Relaxed structures: Hf3Zr

Biaxial strain was applied to Hf3Zr in the (010) plane. Positive strain is tensile. Indices refer to the conventional cell of the ordered crystal (Pmm2). On the hexagonal axes of the simpler crystal in which Zr and Hf aren't told apart, (010) is of the type {0001}. The atoms and the rest of the lattice relaxed, so that the only stress is the imposed one.

Hf3Zr (Pmm2), -2.4% biaxial strain in the (010) plane, relaxed in PBEsol:
{"group": "Pmm2", "cell": {"a": 3.093, "b": 5.119, "c": 5.35}, "sites": [["Hf", "1a", 0, 0, 0.8338], ["Hf", "1b", 0, 0.5, 0.1676], ["Hf", "1c", 0.5, 0, 0.3315], ["Zr", "1d", 0.5, 0.5, 0.6672]]}

Hf3Zr (Pmm2), -1.2% biaxial strain in the (010) plane, relaxed in PBEsol:
{"group": "Pmm2", "cell": {"a": 3.131, "b": 5.07, "c": 5.416}, "sites": [["Hf", "1a", 0, 0, 0.8336], ["Hf", "1b", 0, 0.5, 0.1679], ["Hf", "1c", 0.5, 0, 0.3312], ["Zr", "1d", 0.5, 0.5, 0.6674]]}

Hf3Zr (Pmm2), +1.2% biaxial strain in the (010) plane, relaxed in PBEsol:
{"group": "Pmm2", "cell": {"a": 3.207, "b": 4.98, "c": 5.548}, "sites": [["Hf", "1a", 0, 0, 0.8338], ["Hf", "1b", 0, 0.5, 0.1678], ["Hf", "1c", 0.5, 0, 0.3311], ["Zr", "1d", 0.5, 0.5, 0.6673]]}

Hf3Zr (Pmm2), +2.4% biaxial strain in the (010) plane, relaxed in PBEsol:
{"group": "Pmm2", "cell": {"a": 3.245, "b": 4.938, "c": 5.614}, "sites": [["Hf", "1a", 0, 0, 0.834], ["Hf", "1b", 0, 0.5, 0.1677], ["Hf", "1c", 0.5, 0, 0.3311], ["Zr", "1d", 0.5, 0.5, 0.6672]]}

Hf3Zr (Pmm2), +2.4% biaxial strain in the (010) plane, other dimensions held, relaxed in PBEsol:
{"group": "Pmm2", "cell": {"a": 3.245, "b": 5.024, "c": 5.614}, "sites": [["Hf", "1a", 0, 0, 0.8341], ["Hf", "1b", 0, 0.5, 0.1677], ["Hf", "1c", 0.5, 0, 0.3311], ["Zr", "1d", 0.5, 0.5, 0.6671]]}
